Relaxed structures: Ba2SeTe

Films of Ba2SeTe were cut with (001), (010) or (100) faces. Each has the bulk's composition, and bare surfaces. Indices refer to the conventional cell of the ordered crystal (Pmmn). On the cubic axes of the simpler crystal in which Se and Te aren't told apart, (001) is of the type {110}, (010) is of the type {100} and (100) is of the type {110}. The in-plane lattice was held at the bulk's, and all atoms relaxed.

The (001) surface of Ba2SeTe (Pmmn), 9.6 Å film, relaxed in HSE06:
8
Lattice="4.8153 0 0 0 6.8677 0 0 0 20.1547" pbc="T T F"
Te 0 3.434 6.465
Ba 0 0 6.745
Se 2.408 0 8.837
Ba 2.408 3.434 8.861
Ba 0 0 11.293
Se 0 3.434 11.318
Ba 2.408 3.434 13.41
Te 2.408 0 13.69

The (001) surface of Ba2SeTe (Pmmn), 9.6 Å film, relaxed in PBEsol:
8
Lattice="4.7484 0 0 0 6.7709 0 0 0 20.1547" pbc="T T F"
Te 0 3.385 6.522
Ba 0 0 6.77
Se 2.374 0 8.849
Ba 2.374 3.385 8.899
Ba 0 0 11.255
Se 0 3.385 11.306
Ba 2.374 3.385 13.385
Te 2.374 0 13.633

The (001) surface of Ba2SeTe (Pmmn), 9.6 Å film, relaxed in r2SCAN:
8
Lattice="4.8272 0 0 0 6.8819 0 0 0 20.1547" pbc="T T F"
Te 0 3.441 6.463
Ba 0 0 6.732
Se 2.414 0 8.838
Ba 2.414 3.441 8.868
Ba 0 0 11.286
Se 0 3.441 11.317
Ba 2.414 3.441 13.423
Te 2.414 0 13.692

The (100) surface of Ba2SeTe (Pmmn), 11.9 Å film, relaxed in HSE06:
20
Lattice="6.8677 0 0 0 9.6934 0 0 0 22.4969" pbc="T T F"
Te 3.434 3.622 6.342
Ba 0 3.539 6.616
Se 3.434 8.506 6.603
Ba 0 8.564 6.599
Ba 3.434 1.116 8.76
Se 0 1.18 8.782
Te 0 6.068 8.834
Ba 3.434 6.172 8.756
Ba 0 3.495 11.248
Te 3.434 3.624 11.248
Se 3.434 8.527 11.248
Ba 0 8.61 11.248
Ba 3.434 1.116 13.737
Se 0 1.18 13.715
Te 0 6.068 13.663
Ba 3.434 6.172 13.741
Ba 0 3.539 15.881
Se 3.434 8.506 15.894
Ba 0 8.564 15.897
Te 3.434 3.622 16.155

The (100) surface of Ba2SeTe (Pmmn), 11.9 Å film, relaxed in PBEsol:
20
Lattice="6.7709 0 0 0 9.5608 0 0 0 22.4969" pbc="T T F"
Te 3.385 3.583 6.422
Ba 0 8.442 6.647
Ba 0 3.489 6.669
Se 3.385 8.388 6.664
Ba 3.385 1.103 8.802
Se 0 1.161 8.815
Ba 3.385 6.09 8.806
Te 0 5.982 8.875
Ba 0 3.44 11.248
Te 3.385 3.578 11.248
Se 3.385 8.41 11.248
Ba 0 8.494 11.248
Te 0 5.982 13.621
Ba 3.385 1.103 13.695
Se 0 1.161 13.682
Ba 3.385 6.09 13.691
Ba 0 3.489 15.828
Ba 0 8.442 15.849
Se 3.385 8.388 15.833
Te 3.385 3.583 16.075

The (100) surface of Ba2SeTe (Pmmn), 11.9 Å film, relaxed in r2SCAN:
20
Lattice="6.8819 0 0 0 9.7138 0 0 0 22.4969" pbc="T T F"
Te 3.441 3.626 6.332
Ba 0 3.546 6.601
Se 3.441 8.524 6.597
Ba 0 8.586 6.582
Ba 3.441 1.117 8.759
Se 0 1.183 8.781
Te 0 6.084 8.829
Ba 3.441 6.184 8.755
Ba 0 3.502 11.248
Te 3.441 3.63 11.248
Se 3.441 8.541 11.248
Ba 0 8.63 11.248
Ba 3.441 1.117 13.738
Se 0 1.183 13.716
Te 0 6.084 13.668
Ba 3.441 6.184 13.742
Ba 0 3.546 15.896
Se 3.441 8.524 15.9
Ba 0 8.586 15.915
Te 3.441 3.626 16.165
